AgSn2Br5 (C2/c)

This crystal was derived from AgPb2Br5 (C2/c) by replacing Pb by Sn.

How was it computed?
Our DFT code relaxed the cell in r2SCAN, with our DFT code's soft PAW datasets, plane waves to 500 eV, Gaussian smearing of 0.02 eV. That geometry also served for the hybrid HSE06 (our DFT code) and MGGAC (VASP). A copy was also relaxed with PBEsol (our DFT code).

Computing times, on virtual CPUs of a shared AMD EPYC server
Method | k-points | One run
r2SCAN (our DFT code) | 4×4×3 | 93 s on 1 CPU
PBEsol (our DFT code) | 4×4×3 | 51 s on 1 CPU
r2SCAN+rVV10+SOC (our DFT code) | 4×4×3 | 1.7 min on 6 CPUs
MGGAC (VASP) | 4×4×3 | not given
HSE06 (our DFT code) | 2×2×2 | 56 s on 2 CPUs
M06-SX (VASP) | 2×2×2 | not given
One run is the wall time to compute the 16-atom cell from scratch, at fixed geometry with those k-points, plus any analysis of its bands, orbitals and charges, which differs between methods.

The formation energy's elemental references include the Br2 molecule. MGGAC is a meta-GGA whose exchange comes from a model hole and depends on the kinetic energy density alone.

What does the calculation predict?
Property | Method and value
Band gap (eV) | r2SCAN gives 2.61, HSE06 gives 3.04, PBEsol gives 1.81, MGGAC gives 2.91
Formation energy (eV/atom) | r2SCAN gives −0.842, PBEsol gives −0.772
Volume per atom (Å³) | r2SCAN gives 30.75, PBEsol gives 27.70
Bulk modulus (GPa) | PBEsol gives 26
Harmonic-mean electron mass (m_e) | r2SCAN gives 0.699, PBEsol gives 0.515
Harmonic-mean hole mass (m_e) | r2SCAN gives 1.31

In r2SCAN the gap is indirect; the conduction edge is mainly Sn p. The machine-learned potential PET-OMat-S has no result, as it relaxes the crystal to another structure.

What is known of its stability?
At 0 K, r2SCAN finds a vibration that is very soft or unstable.

Where are the atoms?
The crystal is monoclinic, C2/c (No. 15), with a = 17.117 Å, b = 6.964 Å, c = 8.338 Å, β = 98.1°. Its sites are Br 4e (0, 0.101, 1/4), 8f (0.4027, 0.104, 0.095), 8f (0.2191, 0.106, 0.317); Ag 4c (1/4, 1/4, 0); Sn 8f (0.1102, 0.239, 0.514). Ag has 6 Br at 2.81 to 2.94 Å; Sn has 4 Br at 2.70 to 3.25 Å.